Relaxed structures: GaS

A uniaxial stress strained a sheet of GaS in its plane, at right angles to a shortest lattice vector. Positive strain is tensile. The atoms and the rest of the lattice relaxed, so that the only stress is the imposed one.

A sheet of GaS, -0.5% uniaxial strain in its plane, at right angles to a shortest lattice vector, relaxed in PBE (GPAW):
4
Lattice="3.1392 -1.8232 0 0 3.6465 0 0 0 17.6537" pbc="T T F"
S 2.095 0 6.488
Ga 3.137 1.823 7.587
Ga 3.137 1.823 10.066
S 2.095 0 11.166

A sheet of GaS, +0.5% uniaxial strain in its plane, at right angles to a shortest lattice vector, relaxed in PBE (GPAW):
4
Lattice="3.1707 -1.8188 0 0 3.6377 0 0 0 17.6537" pbc="T T F"
S 2.112 0 6.495
Ga 0.002 0 7.587
Ga 0.002 0 10.067
S 2.112 0 11.159

A sheet of GaS, +1% uniaxial strain in its plane, at right angles to a shortest lattice vector, relaxed in PBE (GPAW):
4
Lattice="3.1865 -1.8168 0 0 3.6335 0 0 0 17.6537" pbc="T T F"
S 2.121 0 6.498
Ga 0.004 0 7.587
Ga 0.004 0 10.067
S 2.121 0 11.156

A sheet of GaS, +1% uniaxial strain in its plane, at right angles to a shortest lattice vector, other dimensions held, relaxed in PBE (GPAW):
4
Lattice="3.1865 -1.8215 0 0 3.643 0 0 0 17.6537" pbc="T T F"
S 2.121 0 6.5
Ga 0.003 0 7.587
Ga 0.003 0 10.067
S 2.121 0 11.153
